Crystal record: HfSi6C7 (Imm2)

HfSi6C7 was built from SnSi6C7 (Imm2; itself made from SiC by substitution) by replacing Sn by Hf.

Method
Structure relaxed by HSE06 in the program VASP. Also run on that structure: G0W0@PBEsol (VASP). Relaxed separately: r2SCAN (VASP).

Computing times, on virtual CPUs of a shared Intel Xeon server
Method | k-points | One run
HSE06 (VASP) | 4×4×4 | 18 min on 16 CPUs
r2SCAN (VASP) | 8×8×8 | 4.1 min on 2 CPUs
mBJ (VASP) | 8×8×8 | 14 min on 2 CPUs
TASK (VASP) | 8×8×8 | 3.5 min on 2 CPUs
G0W0@PBEsol (VASP) | 4×4×4 | 45 min on 16 CPUs
evGW0@r2SCAN (VASP) | 4×4×4 | 46 min on 16 CPUs
One run is the wall time to compute the 14-atom cell from scratch, at fixed geometry with those k-points, plus any analysis of its bands, orbitals and charges, which differs between methods. Semilocal runs correct the energies, forces and stresses of HSE06 (VASP) for a coarse k-mesh, and a single run's time leaves them out.

The G0W0@PBEsol gap is rough, as its basis and k-mesh aren't fully converged. The formation energy's elemental references include diamond-cubic C. The HSE06 k-mesh is coarse, which can put its gap about 0.1 eV off.

Structure
The crystal is orthorhombic (Imm2). Its primitive cell in POSCAR format:
HfSi6C7
1.0
-3.1269 0 0
0 0 -4.3942
1.5634 -11.17 -2.1971
C Si Hf
7 6 1
Direct
0.3542 0.6536 0.7084
0.9176 0.0936 0.8351
0.5 0.4379 0
0.0824 0.9287 0.1649
0.6458 0.362 0.2916
0.2167 0.7884 0.4334
0.7833 0.2219 0.5666
0.8519 0.9018 0.7039
0.4222 0.3242 0.8445
0.5778 0.1687 0.1555
0.1481 0.6057 0.2961
0.715 0.0382 0.43
0.285 0.4682 0.57
0 0.7571 0

Properties
Property | HSE06 | G0W0@PBEsol | r2SCAN
Band gap (eV) | 1.64 | 1.48 | 1.13
Formation energy (eV/atom) | −0.214 | n/a | −0.279
Volume per atom (Å³) | 10.96 | n/a | 11.03
Harmonic-mean electron mass (m_e) | n/a | n/a | 0.386

In HSE06 the gap is direct; the valence edge is mainly C p. The self-consistent evGW0@r2SCAN in the program VASP gives a band gap of 1.57 eV. The tight-binding model GFN1-xTB disagrees on the volume per atom, giving 11.90 Å³.

Stability
At 0 K, the machine-learned potential PET-OMat-S finds no imaginary vibration in a supercell of 56 atoms.